Crystal record: WVTiC3 (P-6)

WVTiC3 was modelled from WMoCrC3 (P-6; itself made from WC by substitution) by replacing Cr by Ti, then replacing Mo by V.

Our DFT code relaxed the cell in r2SCAN, with our DFT code's soft PAW datasets, plane waves to 500 eV, Gaussian smearing of 0.1 eV. A copy was also relaxed with the hybrid HSE06 (our DFT code), PBEsol (our DFT code) and the machine-learned potential PET-OMat-S.

Computing times, on virtual CPUs of a shared AMD EPYC server
Method | k-points | One run
r2SCAN (our DFT code) | 9×9×14 | 98 s on 1 CPU
PBEsol (our DFT code) | 9×9×14 | 63 s on 1 CPU
r2SCAN+SOC (VASP) | 9×9×14 | not given
HSE06 (our DFT code) | 7×7×11 | 55 s on 6 CPUs
RPA@PBEsol (VASP) | n/a | not given
PET-OMat-S | n/a | under 1 s on 1 CPU
One run is the wall time to compute the 6-atom cell from scratch, at fixed geometry with those k-points, plus any analysis of its bands, orbitals and charges, which differs between methods. The RPA's time for a cell covers about twenty starts of its program, on the primitive cell and several k-meshes, which count as one run.

r2SCAN tends to overstate a metal's moments. The formation energy's elemental references include diamond-cubic C. HSE06 tends to make a metal's bands too wide and its moments too large, so a GGA is often nearer to measurement. The density of states is a broadened average over interpolated bands, and can be 20% or more from the value at the Fermi level itself. The spins were started parallel, and another order may lie lower.

data_WVTiC3
_symmetry_space_group_name_H-M 'P-6'
_symmetry_Int_Tables_number 174
_cell_length_a 5.069
_cell_length_b 5.069
_cell_length_c 2.753
_cell_angle_alpha 90
_cell_angle_beta 90
_cell_angle_gamma 120
loop_
_atom_site_label
_atom_site_fract_x
_atom_site_fract_y
_atom_site_fract_z
C1 0.3455 0 0.5
Ti1 0 0 0
V1 0.6667 0.3333 0
W1 0.3333 0.6667 0

At 0 K, r2SCAN finds no imaginary vibration at the zone centre. The RPA's numerical error is about 5 meV per atom in a crystal with a clear gap and 15 in one without, or at times three times that, so it doesn't resolve smaller differences. In RPA@PBEsol (VASP), at the r2SCAN geometry and so with some strain energy, this crystal's formation energy from the elements is −0.100 eV/atom.

Property | r2SCAN | HSE06 | PBEsol | PET-OMat-S
Formation energy (eV/atom) | −0.185 | −0.146 | −0.140 | −0.182
Spin moment per atom (μB) | 0.37 | 0.42 | 0.03 | n/a
Volume per atom (Å³) | 10.21 | 10.08 | 9.95 | 10.12
Bulk modulus (GPa) | n/a | 288 | 295 | 290
Density of states at E_F (states/eV per atom) | 0.42 | 0.18 | 1.03 | n/a
Shear modulus (GPa) | n/a | 180 | 132 | 149

It has no band gap in r2SCAN, and the states at the Fermi level are mainly V d, Ti d and C p. It has none in HSE06 either.